Relaxed structures: In5AlN6

One point defect at a time was put into In5AlN6: N vacancy (site 6 of 6); In vacancy (site 2 of 5); Al interstitial. The perfect cell has 36 atoms. Its lattice was held, and the atoms relaxed.

A neutral In vacancy (site 2 of 5) in In5AlN6 (P3m1), 36-atom cell, spin-polarized, relaxed in PBEsol (VASP):
{"group": "P31m", "cell": {"a": 6.0, "c": 16.91}, "sites": [["Al", "1a", 0, 0, 0.668], ["Al", "2b", "1/3", "2/3", 0.6681], ["In", "1a", 0, 0, 0.3371], ["In", "2b", "1/3", "2/3", 0.3395], ["In", "2b", "1/3", "2/3", 0.9982], ["In", "3c", 0, 0.3318, 0.8228], ["In", "3c", 0, 0.3322, 0.51], ["In", "3c", 0, 0.3374, 0.1675], ["N", "1a", 0, 0, 0.1382], ["N", "1a", 0, 0, 0.465], ["N", "1a", 0, 0, 0.7785], ["N", "2b", "1/3", "2/3", 0.124], ["N", "2b", "1/3", "2/3", 0.4667], ["N", "2b", "1/3", "2/3", 0.7784], ["N", "3c", 0, 0.3329, 0.639], ["N", "3c", 0, 0.3357, 0.2956], ["N", "3c", 0, 0.3584, 0.9477]]}

A neutral Al interstitial in In5AlN6 (P3m1), 36-atom cell, relaxed in PBEsol (VASP):
{"group": "P3", "cell": {"a": 6.0, "c": 16.91}, "sites": [["Al", "1a", 0, 0, 0.4576], ["Al", "3d", 0.0021, 0.3321, 0.6759], ["In", "3d", 0.0004, 0.3332, 0.9956], ["In", "3d", 0.0089, 0.3438, 0.3311], ["In", "3d", 0.3345, 0.3325, 0.1633], ["In", "3d", 0.3349, 0.3348, 0.8276], ["In", "3d", 0.4434, 0.4147, 0.521], ["N", "3d", 0.0016, 0.3339, 0.1221], ["N", "3d", 0.0034, 0.6635, 0.6459], ["N", "3d", 0.0979, 0.3318, 0.4591], ["N", "3d", 0.3311, 0.0001, 0.7848], ["N", "3d", 0.3339, 0.3336, 0.9533], ["N", "3d", 0.3346, 0.3271, 0.291]]}
